Crystal record: Ti2TaAl5 (Pmm2)

This crystal was derived from Ti2NbAl5 (Pmm2; itself made from Ti3Al5 by substitution) by replacing Nb by Ta.

We optimised the atoms and lattice with plane-wave PBEsol in VASP, keeping the symmetry. For comparison we relaxed it with the machine-learned potential PET-OMAD-S.

Computing times, on virtual CPUs of a shared server
Method | k-points | One run
PBEsol (VASP) | 11×10×5 | 3.4 min on 1 CPU
revTPSS (VASP) | 11×10×5 | 3.9 min on 4 CPUs
PET-OMAD-S | n/a | under 1 s on 1 CPU
One run is the wall time to compute the 8-atom cell from scratch, at fixed geometry with those k-points, plus any analysis of its bands, orbitals and charges, which differs between methods.

The density of states is a broadened average over interpolated bands, and can be 20% or more from the value at the Fermi level itself.

The crystal is orthorhombic (Pmm2). Its primitive cell in JSON:
{"lattice_angstrom": [[3.8828, 0.0, 0.0], [0.0, 4.0087, 0.0], [0.0, 0.0, 8.0924]], "species": ["Al", "Al", "Al", "Al", "Al", "Ti", "Ti", "Ta"], "fractional": [[0.0, 0.0, 0.0016], [0.0, 0.0, 0.4981], [0.5, 0.5, 0.4974], [0.5, 0.0, 0.2409], [0.5, 0.0, 0.7613], [0.0, 0.5, 0.266], [0.5, 0.5, 0.999], [0.0, 0.5, 0.7357]]}

Property | PBEsol | PET-OMAD-S
Formation energy (eV/atom) | −0.357 | −0.355
Volume per atom (Å³) | 15.74 | 15.72
Bulk modulus (GPa) | n/a | 116
Density of states at E_F (states/eV per atom) | 0.47 | n/a

It has no band gap in PBEsol, and the states at the Fermi level are mainly Ti d and Ta d.

At 0 K, PET-OMAD-S finds no imaginary vibration in a supercell of 32 atoms.